Relaxed structures: PbGeTe6

Biaxial strain was applied to PbGeTe6 in the (110) plane. Positive strain is tensile. Indices refer to the conventional cell of the ordered crystal (P4/mmm). On the tetragonal axes of the simpler crystal in which Ge and Pb aren't told apart, (110) is of the type {100}. The atoms and the rest of the lattice relaxed, so that the only stress is the imposed one.

PbGeTe6 (P4/mmm), unstable to distortion according to a learned potential, relaxed in PBEsol (GPAW):
{"group": "P4/mmm", "cell": {"a": 6.228, "c": 6.263}, "sites": [["Ge", "1a", 0, 0, 0], ["Pb", "1c", 0.5, 0.5, 0], ["Te", "1b", 0, 0, 0.5], ["Te", "1d", 0.5, 0.5, 0.5], ["Te", "2e", 0, 0.5, 0.5], ["Te", "2f", 0, 0.5, 0]]}

PbGeTe6 (P4/mmm), unstable to distortion according to a learned potential, relaxed in r2SCAN+rVV10 (VASP):
{"group": "P4/mmm", "cell": {"a": 6.29, "c": 6.333}, "sites": [["Ge", "1a", 0, 0, 0], ["Pb", "1c", 0.5, 0.5, 0], ["Te", "1b", 0, 0, 0.5], ["Te", "1d", 0.5, 0.5, 0.5], ["Te", "2e", 0, 0.5, 0.5], ["Te", "2f", 0, 0.5, 0]]}

PbGeTe6 (P4/mmm), +0.8% biaxial strain in the (110) plane, relaxed in r2SCAN (VASP):
{"group": "Cmmm", "cell": {"a": 8.836, "b": 9.008, "c": 6.416}, "sites": [["Ge", "2a", 0, 0, 0], ["Pb", "2b", 0, 0.5, 0], ["Te", "2c", 0, 0.5, 0.5], ["Te", "2d", 0, 0, 0.5], ["Te", "4e", 0.25, 0.25, 0], ["Te", "4f", 0.25, 0.25, 0.5]]}

PbGeTe6 (P4/mmm), +0.8% biaxial strain in the (110) plane, relaxed in PBEsol (GPAW):
{"group": "Cmmm", "cell": {"a": 8.717, "b": 8.877, "c": 6.314}, "sites": [["Ge", "2a", 0, 0, 0], ["Pb", "2b", 0, 0.5, 0], ["Te", "2c", 0, 0.5, 0.5], ["Te", "2d", 0, 0, 0.5], ["Te", "4e", 0.25, 0.25, 0], ["Te", "4f", 0.25, 0.25, 0.5]]}

PbGeTe6 (P4/mmm), +1.6% biaxial strain in the (110) plane, relaxed in r2SCAN (VASP):
{"group": "Cmmm", "cell": {"a": 8.753, "b": 9.079, "c": 6.467}, "sites": [["Ge", "2a", 0, 0, 0], ["Pb", "2b", 0, 0.5, 0], ["Te", "2c", 0, 0.5, 0.5], ["Te", "2d", 0, 0, 0.5], ["Te", "4e", 0.25, 0.25, 0], ["Te", "4f", 0.25, 0.25, 0.5]]}

PbGeTe6 (P4/mmm), +1.6% biaxial strain in the (110) plane, relaxed in PBEsol (GPAW):
{"group": "Cmmm", "cell": {"a": 8.636, "b": 8.948, "c": 6.364}, "sites": [["Ge", "2a", 0, 0, 0], ["Pb", "2b", 0, 0.5, 0], ["Te", "2c", 0, 0.5, 0.5], ["Te", "2d", 0, 0, 0.5], ["Te", "4e", 0.25, 0.25, 0], ["Te", "4f", 0.25, 0.25, 0.5]]}

PbGeTe6 (P4/mmm), +2.4% biaxial strain in the (110) plane, relaxed in r2SCAN (VASP):
{"group": "Cmmm", "cell": {"a": 8.688, "b": 9.151, "c": 6.518}, "sites": [["Ge", "2a", 0, 0, 0], ["Pb", "2b", 0, 0.5, 0], ["Te", "2c", 0, 0.5, 0.5], ["Te", "2d", 0, 0, 0.5], ["Te", "4e", 0.25, 0.25, 0], ["Te", "4f", 0.25, 0.25, 0.5]]}

PbGeTe6 (P4/mmm), +2.4% biaxial strain in the (110) plane, relaxed in PBEsol (GPAW):
{"group": "Cmmm", "cell": {"a": 8.565, "b": 9.018, "c": 6.414}, "sites": [["Ge", "2a", 0, 0, 0], ["Pb", "2b", 0, 0.5, 0], ["Te", "2c", 0, 0.5, 0.5], ["Te", "2d", 0, 0, 0.5], ["Te", "4e", 0.25, 0.25, 0], ["Te", "4f", 0.25, 0.25, 0.5]]}

PbGeTe6 (P4/mmm), +2.4% biaxial strain in the (110) plane, relaxed in r2SCAN+rVV10 (VASP):
{"group": "Cmmm", "cell": {"a": 8.645, "b": 9.109, "c": 6.486}, "sites": [["Ge", "2a", 0, 0, 0], ["Pb", "2b", 0, 0.5, 0], ["Te", "2c", 0, 0.5, 0.5], ["Te", "2d", 0, 0, 0.5], ["Te", "4e", 0.25, 0.25, 0], ["Te", "4f", 0.25, 0.25, 0.5]]}

PbGeTe6 (P4/mmm), +2.4% biaxial strain in the (110) plane, other dimensions held, relaxed in r2SCAN (VASP):
{"group": "Cmmm", "cell": {"a": 8.936, "b": 9.151, "c": 6.518}, "sites": [["Ge", "2a", 0, 0, 0], ["Pb", "2b", 0, 0.5, 0], ["Te", "2c", 0, 0.5, 0.5], ["Te", "2d", 0, 0, 0.5], ["Te", "4e", 0.25, 0.25, 0], ["Te", "4f", 0.25, 0.25, 0.5]]}

PbGeTe6 (P4/mmm), +2.4% biaxial strain in the (110) plane, other dimensions held, relaxed in PBEsol (GPAW):
{"group": "Cmmm", "cell": {"a": 8.807, "b": 9.018, "c": 6.414}, "sites": [["Ge", "2a", 0, 0, 0], ["Pb", "2b", 0, 0.5, 0], ["Te", "2c", 0, 0.5, 0.5], ["Te", "2d", 0, 0, 0.5], ["Te", "4e", 0.25, 0.25, 0], ["Te", "4f", 0.25, 0.25, 0.5]]}
